Computed properties of NbV2Si6 (C222)

The starting structure is that of VSi2 (P6_222), with 1/3 of the V replaced by Nb in one ordered arrangement.

Method
The geometry is from PBE (GPAW, 500 eV cutoff) under symmetry constraints. Values from the machine-learned potential PET-OMAD-S follow a separate relaxation.

Computing times, on virtual CPUs of a shared server
Method | k-points | One run
PBE (GPAW) | 8×8×5 | 3.1 min on 2 CPUs
PET-OMAD-S | n/a | under 1 s on 1 CPU
One run is the wall time to compute the 9-atom cell from scratch, at fixed geometry with those k-points, plus any analysis of its bands, orbitals and charges, which differs between methods.

The density of states is a broadened average over interpolated bands, and can be 20% or more from the value at the Fermi level itself.

Structure
data_NbV2Si6
_symmetry_space_group_name_H-M 'C222'
_symmetry_Int_Tables_number 21
_cell_length_a 4.69
_cell_length_b 8.051
_cell_length_c 6.457
_cell_angle_alpha 90
_cell_angle_beta 90
_cell_angle_gamma 90
loop_
_atom_site_label
_atom_site_fract_x
_atom_site_fract_y
_atom_site_fract_z
Si1 0.2388 0.0833 0.1609
Si2 0 0.1621 0.5
V1 0.25 0.75 0.1678
Nb1 0 0.5 0.5

Properties
Method | Formation energy (eV/atom) | Volume per atom (Å³) | Bulk modulus (GPa) | Density of states at E_F (states/eV per atom)
PBE | −0.483 | 13.55 | n/a | 0.52
PET-OMAD-S | −0.595 | 13.14 | 171 | n/a

It has no band gap in PBE, and the states at the Fermi level are mainly V d.

Stability
At 0 K, PET-OMAD-S finds no imaginary vibration in a supercell of 72 atoms.